Relaxed structures: HfZr4Zn

In HfZr4Zn, every Zn atom was replaced by Cu, Ga or Ag. Each began in the structure of HfZr4Zn, and the atoms and the lattice relaxed within its symmetry.

HfZr4Zn (P4/mmm), relaxed in PBEsol:
{"group": "P4/mmm", "cell": {"a": 3.124, "c": 12.736}, "sites": [["Hf", "1a", 0, 0, 0], ["Zn", "1d", 0.5, 0.5, 0.5], ["Zr", "2g", 0, 0, 0.3531], ["Zr", "2h", 0.5, 0.5, 0.1734]]}

HfZr4Cu (P4/mmm), relaxed in PBEsol:
{"group": "P4/mmm", "cell": {"a": 3.137, "c": 12.364}, "sites": [["Cu", "1d", 0.5, 0.5, 0.5], ["Hf", "1a", 0, 0, 0], ["Zr", "2g", 0, 0, 0.3599], ["Zr", "2h", 0.5, 0.5, 0.1789]]}

HfZr4Ga (P4/mmm), relaxed in PBEsol:
{"group": "P4/mmm", "cell": {"a": 3.115, "c": 12.897}, "sites": [["Ga", "1d", 0.5, 0.5, 0.5], ["Hf", "1a", 0, 0, 0], ["Zr", "2g", 0, 0, 0.3525], ["Zr", "2h", 0.5, 0.5, 0.1711]]}
